Magnetic moments of CsMnGeO4 (Pna21)

The starting structure is that of CsAlSiO4 (Pna21), with Al replaced by Mn, and Si replaced by Ge.

VASP relaxed the atoms and the lattice in PBE+U, with PBE PAW potentials (O, Mn_pv, Ge_d, Cs_sv), a 520 eV cutoff, Gaussian smearing of 0.05 eV, U = 3.9 eV on Mn d and 3×2×4 k-points along the computed cell's own vectors. r2SCAN was run once at that geometry, with no U, from the same starting spins. The spins are collinear and spin–orbit coupling is left out, so no moment has an orbital part. An atom's moment is the part within a sphere round it, so the atoms' moments needn't add up to the cell's. In a test, such moments on V to Ni lay typically 0.2 to 0.4 μB from measured ordered moments. In a test, a search of spin orders like the one below ended with antiparallel spins for three in four known antiferromagnets, and with parallel ones for seven in eight ferromagnets.

Computing times, on virtual CPUs of a shared Intel Xeon server
Method | k-points | Work | Runs | Total CPU time
PBE+U (VASP) | 3×2×4 | 1 cell of 28 atoms, relaxed | 5 | 3.1 h
r2SCAN (VASP) | 3×2×4 | 1 cell of 28 atoms, fixed geometry | 1 | 90 min
A total includes any relaxation, mostly from another method's geometry, and further runs for band edges, spin states, other properties or references, whose cells and meshes can differ.

The atoms moved far, or the cell changed much in shape, as it relaxed. So its bonds may not be those of the starting structure. The PBE+U formation energy is against the pure elements, each relaxed by the same method but with no U on Mn. It includes the fitted corrections of Wang et al. (2021) that the Materials Project uses: −0.687 eV for each O and −1.668 eV for each Mn. In a test on known compounds, such values lay typically 0.05 eV per atom from measured enthalpies, and over 0.18 in one case of ten. It doesn't show whether the crystal is stable against other compounds.

The crystal is orthorhombic (Pna21). Its 28-atom cell in extended XYZ format, in Å:
28
Lattice="9.3643 0 0 0 10.0073 0 0 0 5.2977" pbc="T T T"
O 4.96 4.247 0.733
O 4.404 5.76 3.381
O 9.087 9.251 3.381
O 0.278 0.757 0.733
O 6.675 4.073 3.563
O 2.689 5.934 0.914
O 7.372 9.077 0.914
O 1.993 0.93 3.563
O 7.393 5.082 1.05
O 1.971 4.926 3.699
O 6.653 0.078 3.699
O 2.711 9.929 1.05
O 7.203 2.238 0.325
O 2.161 7.769 2.974
O 6.843 7.241 2.974
O 2.521 2.766 0.325
Mn 7.983 0.505 5.024
Mn 1.381 9.502 2.375
Mn 6.063 5.509 2.375
Mn 3.301 4.498 5.024
Ge 6.586 3.856 5.296
Ge 2.779 6.151 2.648
Ge 7.461 8.86 2.648
Ge 1.903 1.147 5.296
Cs 9.336 3.165 2.513
Cs 0.028 6.843 5.162
Cs 4.71 8.168 5.162
Cs 4.654 1.839 2.513

Spin moments in μB, in the same order of atoms:
PBE+U: −0.02 −0.02 −0.02 −0.02 0.02 0.02 0.02 0.02 −0.05 −0.05 −0.05 −0.05 −0.01 −0.01 −0.01 −0.01 3.89 3.89 3.89 3.89 0.02 0.02 0.02 0.02 0.00 0.00 0.00 0.00
r2SCAN: 0.01 0.01 0.01 0.01 0.05 0.05 0.05 0.05 −0.02 −0.02 −0.02 −0.02 0.03 0.03 0.03 0.03 3.73 3.73 3.73 3.73 0.03 0.03 0.03 0.03 0.00 0.00 0.00 0.00

Property | Method and value
Net spin moment of the 28-atom cell | PBE+U gives 16.00 μB, r2SCAN gives 16.01 μB
Formation energy | PBE+U gives −2.034 eV/atom
Volume | PBE+U gives 17.73 Å³ per atom

In PBE+U the state given has parallel spins, and a gap at the computed k-points. Its spins started with sizes of 5 μB on Mn. The crystal was first relaxed from a start with parallel spins, and two other patterns of signs were then tried at that geometry. The first state is the one given. The nearest other had antiparallel spins that cancel, and lay 5 meV per atom of Mn above it. So small a difference leaves the true order open. The relaxation kept the symmetry of the atoms and their starting spins. Any distortions of under 0.02 Å were then averaged out.